Relaxed structures: SnSiO4

Films of SnSiO4 with (100) faces were cut to different thicknesses. Each has the bulk's composition, and bare surfaces. Indices refer to the conventional cell of the ordered crystal (Pmn21). The in-plane lattice was held at the bulk's, and all atoms relaxed.

The (100) surface of SnSiO4 (Pmn21), 4.4 Å film, relaxed in r2SCAN (VASP):
18
Lattice="9.0708 0 0 0 4.4232 0 0 0 15.9628" pbc="T T F"
O 4.646 1.735 5.711
O 9 0.553 6.265
O 6.804 3.51 6.445
Sn 1.258 1.917 6.474
O 2.439 3.465 6.521
Si 5.601 2.461 6.671
O 2.524 1.08 7.981
O 6.227 1.502 7.981
O 0.157 2.737 7.981
O 4.627 3.348 7.981
Si 3.07 3.918 7.981
Sn 7.808 4.363 7.981
Si 5.601 2.461 9.292
O 2.439 3.465 9.441
Sn 1.258 1.917 9.489
O 6.804 3.51 9.517
O 9 0.553 9.698
O 4.646 1.735 10.252

The (100) surface of SnSiO4 (Pmn21), 5.9 Å film, relaxed in r2SCAN (VASP):
24
Lattice="9.0708 0 0 0 4.4232 0 0 0 17.4443" pbc="T T F"
O 2.785 3.596 5.738
O 4.875 1.169 5.975
O 0.278 0.921 6.094
O 7.027 3.176 6.307
Sn 1.629 2.264 6.648
Si 3.849 0.069 6.679
Si 5.802 2.244 6.888
Sn 8.095 0.093 7.399
O 4.709 3.341 7.449
O 2.835 1.006 7.572
O 6.54 1.219 7.925
O 0.372 3.016 8.031
O 8.699 0.805 9.413
O 2.531 3.431 9.52
O 6.236 3.218 9.872
O 4.362 1.13 9.995
Sn 0.976 2.305 10.045
Si 3.269 0.032 10.556
Sn 7.442 0.053 10.796
Si 5.222 2.28 10.765
O 2.044 0.965 11.137
O 8.792 3.133 11.35
O 4.196 3.381 11.469
O 6.286 1.385 11.706

The (100) surface of SnSiO4 (Pmn21), 7.4 Å film, relaxed in r2SCAN (VASP):
30
Lattice="9.0708 0 0 0 4.4232 0 0 0 18.9257" pbc="T T F"
O 9.003 0.816 6.145
O 6.57 3.27 6.322
Sn 1.364 2.164 6.463
O 2.728 3.608 6.542
O 4.395 1.061 6.69
Si 5.479 2.249 6.958
Sn 7.814 4.383 7.757
O 0.204 3.001 7.869
Si 3.505 0.073 7.997
O 2.205 1.211 7.998
O 6.416 1.455 8.112
O 4.745 3.187 8.145
O 8.785 0.774 9.463
O 4.318 0.955 9.463
Sn 1.192 2.215 9.463
Si 5.604 2.28 9.463
O 6.893 3.48 9.463
O 2.685 3.687 9.463
O 6.416 1.455 10.814
O 4.745 3.187 10.781
Si 3.505 0.073 10.928
O 2.205 1.211 10.927
O 0.204 3.001 11.057
Sn 7.814 4.383 11.169
Si 5.479 2.249 11.967
O 4.395 1.061 12.236
O 2.728 3.608 12.383
Sn 1.364 2.164 12.463
O 6.57 3.27 12.604
O 9.003 0.816 12.781

The (100) surface of SnSiO4 (Pmn21), 8.9 Å film, relaxed in r2SCAN (VASP):
36
Lattice="9.0708 0 0 0 4.4232 0 0 0 20.4071" pbc="T T F"
O 8.987 0.826 6.107
O 6.574 3.207 6.352
Sn 1.335 2.168 6.493
O 2.703 3.618 6.508
O 4.419 1.04 6.704
Si 5.49 2.219 7.07
Sn 7.791 4.365 7.661
Si 3.495 0.045 7.883
O 0.223 3.026 7.9
O 2.239 1.238 7.997
O 6.406 1.412 8.2
O 4.715 3.195 8.168
O 8.812 0.803 9.315
O 6.871 3.452 9.409
O 2.682 3.713 9.4
O 4.326 0.984 9.506
Sn 1.231 2.216 9.532
Si 5.572 2.282 9.68
Si 3.499 0.07 10.727
Sn 7.84 0.004 10.875
O 4.744 3.196 10.901
O 2.2 1.24 10.998
O 6.389 1.501 11.008
O 0.259 3.014 11.092
O 4.356 0.983 12.239
O 2.665 3.624 12.207
O 6.832 3.45 12.41
O 8.848 0.814 12.507
Si 5.575 2.257 12.524
Sn 1.28 2.154 12.746
Si 3.58 0.007 13.337
O 4.652 3.252 13.703
O 6.368 1.406 13.899
Sn 7.736 4.379 13.914
O 2.497 0.995 14.055
O 0.084 3.038 14.3
